Relaxed structures: MgRuSn4

One point defect at a time was put into MgRuSn4: Mg vacancy; Ru vacancy; Mg interstitial. The perfect cell has 24 atoms. Its lattice was held, and the atoms relaxed.

A neutral Mg vacancy in MgRuSn4 (I4/mcm), 24-atom cell, relaxed in PBE:
{"group": "P4/m", "cell": {"a": 6.851, "c": 11.386}, "sites": [["Mg", "1a", 0, 0, 0], ["Mg", "1c", 0.5, 0.5, 0], ["Mg", "1d", 0.5, 0.5, 0.5], ["Ru", "2g", 0, 0, 0.2418], ["Ru", "2h", 0.5, 0.5, 0.2516], ["Sn", "8l", 0.1512, 0.6701, 0.3634], ["Sn", "8l", 0.1567, 0.348, 0.1426]]}

A neutral Ru vacancy in MgRuSn4 (I4/mcm), 24-atom cell, relaxed in PBE:
{"group": "P422", "cell": {"a": 6.851, "c": 11.386}, "sites": [["Mg", "2g", 0, 0, 0.2503], ["Mg", "2h", 0.5, 0.5, 0.2518], ["Ru", "1b", 0, 0, 0.5], ["Ru", "1c", 0.5, 0.5, 0], ["Ru", "1d", 0.5, 0.5, 0.5], ["Sn", "8p", 0.1567, 0.3463, 0.6086], ["Sn", "8p", 0.1577, 0.3388, 0.8892]]}

A neutral Mg interstitial in MgRuSn4 (I4/mcm), 24-atom cell, relaxed in PBE:
{"group": "Amm2", "cell": {"a": 11.386, "b": 9.688, "c": 9.688}, "sites": [["Mg", "2a", 0, 0, 0.6206], ["Mg", "4d", 0, 0.2364, 0.2576], ["Mg", "4e", 0.5, 0.2478, 0.7506], ["Ru", "8f", 0.2589, 0.2482, 0.2488], ["Sn", "4c", 0.1436, 0, 0.1593], ["Sn", "4c", 0.149, 0, 0.8536], ["Sn", "4c", 0.3614, 0, 0.654], ["Sn", "4c", 0.3641, 0, 0.3443], ["Sn", "8f", 0.1558, 0.1705, 0.4948], ["Sn", "8f", 0.3679, 0.152, 0.0009]]}
